Computed properties of Li2ZnCdP2 (P-4m2)

Li2ZnCdP2 was modelled from LiZnP (F-43m) by replacing 50% of the Zn by Cd in an ordered pattern.

How was it computed?
PBE: plane-wave DFT (VASP), gave the structure
PET-OMat-S: machine-learned potential, relaxed for itself
rSCAN: meta-GGA DFT (GPAW), relaxed for itself

Computing times, on virtual CPUs of a shared server
Method | k-points | One run
PBE (VASP) | 6×6×4 | not given
rSCAN (GPAW) | 6×6×4 | 59 s on 4 CPUs
PET-OMat-S | n/a | under 1 s on 1 CPU
One run is the wall time to compute the 6-atom cell from scratch, at fixed geometry with those k-points, plus any analysis of its bands, orbitals and charges, which differs between methods.

The formation energy's elemental references include orthorhombic P.

Where are the atoms?
The crystal is tetragonal (P-4m2). Its primitive cell in POSCAR format:
Li2ZnCdP2
1.0
0 2.9698 -2.9698
0 -2.9698 -2.9698
-5.9478 0 0
Li P Cd Zn
2 2 1 1
Direct
0 0.5 0.75
0.5 0 0.25
0 0 0.9817
0.5 0.5 0.5183
0 0.5 0.25
0.5 0 0.75

What does the calculation predict?
Property | Method and value
Formation energy (eV/atom) | PBE gives −0.511, PET-OMat-S gives −0.512, rSCAN gives −0.597
Bulk modulus (GPa) | PBE gives 58, PET-OMat-S gives 56
Shear modulus (GPa) | PBE gives 42, PET-OMat-S gives 43

What is known of its stability?
At 0 K, PBE finds no imaginary vibration at the zone centre.